Crystal record: CoRuCuAl2 (P4mm)

This crystal was derived from Ru2CuAl2 (I4mm; itself made from Ru2Al3 by substitution) by making a 1 + 1 superlattice of Ru and Co (100) planes.

How was it computed?
Our DFT code relaxed the cell in r2SCAN, with our DFT code's soft PAW datasets, plane waves to 500 eV, Gaussian smearing of 0.1 eV. That geometry also served for the hybrid HSE06 (our DFT code). A copy was also relaxed with PBEsol (our DFT code) and the machine-learned potential PET-OMat-S.

Computing times, on virtual CPUs of a shared AMD EPYC server
Method | k-points | One run
r2SCAN (our DFT code) | 12×12×2 | 1.9 min on 1 CPU
r2SCAN (VASP) | 12×12×2 | not given
PBEsol (our DFT code) | 12×12×2 | 62 s on 1 CPU
mTASK (VASP) | 12×12×2 | not given
r2SCAN+rVV10 (our DFT code) | 12×12×2 | 79 s on 1 CPU
HSE06 (our DFT code) | 11×11×2 | 1.7 min on 4 CPUs
PET-OMat-S | n/a | under 1 s on 1 CPU
One run is the wall time to compute the 10-atom cell from scratch, at fixed geometry with those k-points, plus any analysis of its bands, orbitals and charges, which differs between methods.

The properties listed below are for a state with no moment on Co. HSE06 tends to make a metal's bands too wide and its moments too large, so a GGA is often nearer to measurement. The density of states is a broadened average over interpolated bands, and can be 20% or more from the value at the Fermi level itself.

Where are the atoms?
The crystal is tetragonal (P4mm). Its primitive cell in extended XYZ format, in Å:
10
Lattice="0 2.9006 0 0 0 2.9006 14.5956 0 0" pbc="T T T"
Al 0.043 0 0
Al 7.238 1.45 1.45
Al 3.06 0 0
Al 10.062 1.45 1.45
Cu 11.494 0 0
Cu 4.501 1.45 1.45
Co 5.934 0 0
Co 8.687 0 0
Ru 13.086 1.45 1.45
Ru 1.575 1.45 1.45

What does the calculation predict?
Method | Formation energy (eV/atom) | Volume per atom (Å³) | Bulk modulus (GPa) | Density of states within 0.4 eV of E_F (states/eV per atom)
r2SCAN | −0.333 | 12.28 | n/a | 0.70
HSE06 | n/a | n/a | n/a | 0.47
PBEsol | −0.346 | 12.21 | n/a | 0.79
PET-OMat-S | −0.346 | 12.62 | 168 | n/a

It has no band gap in r2SCAN, and the states at the Fermi level are mainly Ru d and Co d. It has none in HSE06 either.

What is known of its stability?
At 0 K, PET-OMat-S finds it unstable, with imaginary vibration in a supercell of 40 atoms (down to 49i cm⁻¹).